Relaxed structures: Sn2GeSi9

One point defect at a time was put into Sn2GeSi9: Si vacancy (site 5 of 9); Ge vacancy; Si-on-Ge antisite. The perfect cell has 48 atoms. Its lattice was held, and the atoms relaxed.

Sn2GeSi9 (Pmm2), relaxed in r2SCAN:
{"group": "Pmm2", "cell": {"a": 3.989, "b": 3.992, "c": 16.99}, "sites": [["Ge", "1a", 0, 0, 0.5984], ["Si", "1a", 0, 0, 0.9126], ["Si", "1b", 0, 0.5, 0.3319], ["Si", "1b", 0, 0.5, 0.6793], ["Si", "1b", 0, 0.5, 0.9904], ["Si", "1c", 0.5, 0, 0.1452], ["Si", "1c", 0.5, 0, 0.5183], ["Si", "1c", 0.5, 0, 0.8347], ["Si", "1d", 0.5, 0.5, 0.0684], ["Si", "1d", 0.5, 0.5, 0.7568], ["Sn", "1a", 0, 0, 0.2392], ["Sn", "1d", 0.5, 0.5, 0.4248]]}

Sn2GeSi9 (Pmm2), relaxed in PBEsol:
{"group": "Pmm2", "cell": {"a": 3.983, "b": 3.985, "c": 16.904}, "sites": [["Ge", "1b", 0, 0.5, 0.401], ["Si", "1a", 0, 0, 0.165], ["Si", "1a", 0, 0, 0.4812], ["Si", "1a", 0, 0, 0.8556], ["Si", "1b", 0, 0.5, 0.0876], ["Si", "1c", 0.5, 0, 0.2428], ["Si", "1c", 0.5, 0, 0.9322], ["Si", "1d", 0.5, 0.5, 0.01], ["Si", "1d", 0.5, 0.5, 0.3199], ["Si", "1d", 0.5, 0.5, 0.6682], ["Sn", "1b", 0, 0.5, 0.7613], ["Sn", "1c", 0.5, 0, 0.5751]]}

A neutral Si vacancy (site 5 of 9) in Sn2GeSi9 (Pmm2), 48-atom cell, relaxed in r2SCAN:
{"group": "Fmm2", "cell": {"a": 7.978, "b": 15.967, "c": 33.98}, "sites": [["Ge", "8c", 0, 0.1175, 0.9295], ["Ge", "8c", 0, 0.1257, 0.4235], ["Si", "4a", 0, 0, 0.1197], ["Si", "4a", 0, 0, 0.2915], ["Si", "4a", 0, 0, 0.4634], ["Si", "4a", 0, 0, 0.6194], ["Si", "4a", 0, 0, 0.7913], ["Si", "8b", 0.25, 0.25, 0.0031], ["Si", "8b", 0.25, 0.25, 0.1584], ["Si", "8c", 0, 0.1241, 0.0802], ["Si", "8c", 0, 0.1242, 0.5799], ["Si", "8c", 0, 0.249, 0.2919], ["Si", "8c", 0, 0.2493, 0.9647], ["Si", "8c", 0, 0.2499, 0.119], ["Si", "8d", 0.2463, 0, 0.5004], ["Si", "8d", 0.2496, 0, 0.6589], ["Si", "16e", 0.2429, 0.124, 0.8866], ["Si", "16e", 0.2489, 0.1233, 0.0406], ["Si", "16e", 0.2494, 0.1253, 0.6973], ["Sn", "8b", 0.25, 0.25, 0.3388], ["Sn", "8c", 0, 0.1249, 0.2445], ["Sn", "8c", 0, 0.1256, 0.7448], ["Sn", "8d", 0.2495, 0, 0.8381]]}

A neutral Si vacancy (site 5 of 9) in Sn2GeSi9 (Pmm2), 48-atom cell, relaxed in PBEsol:
{"group": "Fmm2", "cell": {"a": 7.969, "b": 15.933, "c": 33.809}, "sites": [["Ge", "8c", 0, 0.1105, 0.9334], ["Ge", "8c", 0, 0.1251, 0.4236], ["Si", "4a", 0, 0, 0.1195], ["Si", "4a", 0, 0, 0.2918], ["Si", "4a", 0, 0, 0.4646], ["Si", "4a", 0, 0, 0.6189], ["Si", "4a", 0, 0, 0.7911], ["Si", "8b", 0.25, 0.25, 0.0031], ["Si", "8b", 0.25, 0.25, 0.1575], ["Si", "8c", 0, 0.1229, 0.5787], ["Si", "8c", 0, 0.1241, 0.0797], ["Si", "8c", 0, 0.2482, 0.2928], ["Si", "8c", 0, 0.2488, 0.9647], ["Si", "8c", 0, 0.2493, 0.6179], ["Si", "8d", 0.24, 0, 0.9973], ["Si", "8d", 0.2493, 0, 0.6587], ["Si", "16e", 0.2391, 0.1229, 0.888], ["Si", "16e", 0.2473, 0.1218, 0.0396], ["Si", "16e", 0.2493, 0.1258, 0.697], ["Sn", "8b", 0.25, 0.25, 0.3401], ["Sn", "8c", 0, 0.125, 0.2445], ["Sn", "8c", 0, 0.1268, 0.745], ["Sn", "8d", 0.2488, 0, 0.8384]]}

A neutral Si-on-Ge antisite in Sn2GeSi9 (Pmm2), 48-atom cell, relaxed in r2SCAN:
{"group": "Fmm2", "cell": {"a": 7.978, "b": 15.967, "c": 33.98}, "sites": [["Ge", "4a", 0, 0, 0.5492], ["Ge", "8c", 0, 0.2495, 0.0491], ["Si", "4a", 0, 0, 0.0492], ["Si", "4a", 0, 0, 0.2063], ["Si", "4a", 0, 0, 0.7063], ["Si", "8b", 0.25, 0.25, 0.0091], ["Si", "8b", 0.25, 0.25, 0.167], ["Si", "8b", 0.25, 0.25, 0.3228], ["Si", "8c", 0, 0.1232, 0.089], ["Si", "8c", 0, 0.1244, 0.4163], ["Si", "8c", 0, 0.1249, 0.916], ["Si", "8c", 0, 0.1251, 0.7452], ["Si", "8c", 0, 0.1252, 0.5896], ["Si", "8c", 0, 0.1252, 0.2451], ["Si", "8c", 0, 0.2498, 0.7061], ["Si", "8d", 0.2465, 0, 0.0099], ["Si", "8d", 0.2499, 0, 0.6673], ["Si", "8d", 0.2499, 0, 0.3225], ["Si", "16e", 0.2496, 0.1247, 0.1282], ["Si", "16e", 0.25, 0.1252, 0.7842], ["Sn", "4a", 0, 0, 0.3696], ["Sn", "4a", 0, 0, 0.8695], ["Sn", "8c", 0, 0.2496, 0.3699], ["Sn", "16e", 0.2493, 0.1246, 0.9626]]}

A neutral Si-on-Ge antisite in Sn2GeSi9 (Pmm2), 48-atom cell, relaxed in PBEsol:
{"group": "Fmm2", "cell": {"a": 7.969, "b": 15.933, "c": 33.809}, "sites": [["Ge", "4a", 0, 0, 0.5495], ["Ge", "8c", 0, 0.2495, 0.0494], ["Si", "4a", 0, 0, 0.0495], ["Si", "4a", 0, 0, 0.2062], ["Si", "4a", 0, 0, 0.7062], ["Si", "8b", 0.25, 0.25, 0.0093], ["Si", "8b", 0.25, 0.25, 0.1671], ["Si", "8b", 0.25, 0.25, 0.3224], ["Si", "8c", 0, 0.1231, 0.0894], ["Si", "8c", 0, 0.1244, 0.4163], ["Si", "8c", 0, 0.1249, 0.9159], ["Si", "8c", 0, 0.1251, 0.745], ["Si", "8c", 0, 0.1252, 0.59], ["Si", "8c", 0, 0.1253, 0.2449], ["Si", "8c", 0, 0.2498, 0.7059], ["Si", "8d", 0.2464, 0, 0.0102], ["Si", "8d", 0.2499, 0, 0.3221], ["Si", "8d", 0.2499, 0, 0.6675], ["Si", "16e", 0.2495, 0.1247, 0.1283], ["Si", "16e", 0.25, 0.1252, 0.2839], ["Sn", "4a", 0, 0, 0.3693], ["Sn", "4a", 0, 0, 0.8692], ["Sn", "8c", 0, 0.2495, 0.3696], ["Sn", "16e", 0.2492, 0.1245, 0.9627]]}
